Relaxed structures: Cu2HgSiTe4

In Cu2HgSiTe4, every Te atom was replaced by S or Se. Each began in the structure of Cu2HgSiTe4, and the atoms and the lattice relaxed within its symmetry.

Cu2HgSiS4 (I-42m), relaxed in LDA (Quantum ESPRESSO):
{"group": "I-42m", "cell": {"a": 5.358, "c": 10.154}, "sites": [["Cu", "4d", 0, 0.5, 0.25], ["Hg", "2a", 0, 0, 0], ["S", "8i", 0.2193, 0.2193, 0.633], ["Si", "2b", 0, 0, 0.5]]}

Cu2HgSiSe4 (I-42m), relaxed in LDA (Quantum ESPRESSO):
{"group": "I-42m", "cell": {"a": 5.647, "c": 10.728}, "sites": [["Cu", "4d", 0, 0.5, 0.25], ["Hg", "2a", 0, 0, 0], ["Se", "8i", 0.224, 0.224, 0.6349], ["Si", "2b", 0, 0, 0.5]]}
